Relaxed structures: LaMnRuSi2

Films of LaMnRuSi2 with (100) faces were cut to different thicknesses. Each has the bulk's composition, and bare surfaces. The in-plane lattice was held at the bulk's, and all atoms relaxed.

The (100) surface of LaMnRuSi2 (I-4m2), 4.1 Å film, spin-polarized, relaxed in PBEsol (VASP):
10
Lattice="10.3446 0 0 0 4.0586 0 0 0 15.0299" pbc="T T F"
Si 9.354 2.029 5.994
Mn 7.975 0 6.056
Si 1.401 2.029 6.718
La 4.771 2.029 6.785
Ru 2.36 0 7.446
Ru 7.532 2.029 7.584
La 9.944 0 8.245
Si 6.574 0 8.312
Si 4.182 0 9.035
Mn 2.802 2.029 8.974

The (100) surface of LaMnRuSi2 (I-4m2), 6.1 Å film, spin-polarized, relaxed in PBEsol (VASP):
15
Lattice="10.3446 0 0 0 4.0586 0 0 0 17.0598" pbc="T T F"
Si 1.371 2.029 6.445
La 4.963 2.029 6.467
Ru 2.584 0 6.619
Si 9.123 2.029 6.595
Mn 7.877 0 6.778
La 0.136 0 8.53
Si 3.871 0 8.53
Si 6.281 0 8.53
Mn 2.631 2.029 8.53
Ru 7.658 2.029 8.53
Mn 7.877 0 10.281
Ru 2.584 0 10.441
Si 9.123 2.029 10.465
Si 1.371 2.029 10.614
La 4.963 2.029 10.592

The (100) surface of LaMnRuSi2 (I-4m2), 8.1 Å film, spin-polarized, relaxed in PBEsol (VASP):
20
Lattice="10.3446 0 0 0 4.0586 0 0 0 19.0897" pbc="T T F"
Si 1.448 2.029 6.471
La 4.872 2.029 6.5
Si 9.1 2.029 6.471
Ru 2.642 0 6.745
Mn 7.842 0 6.652
La 0.076 0 8.413
Ru 7.692 2.029 8.439
Si 6.375 0 8.532
Mn 2.619 2.029 8.643
Si 3.885 0 8.716
Mn 7.792 0 10.447
Si 9.057 2.029 10.374
Si 1.203 2.029 10.557
Ru 2.519 0 10.651
La 5.248 2.029 10.677
Ru 7.815 2.029 12.344
Mn 2.669 2.029 12.438
Si 3.928 0 12.619
Si 6.62 0 12.619
La 10.044 0 12.59
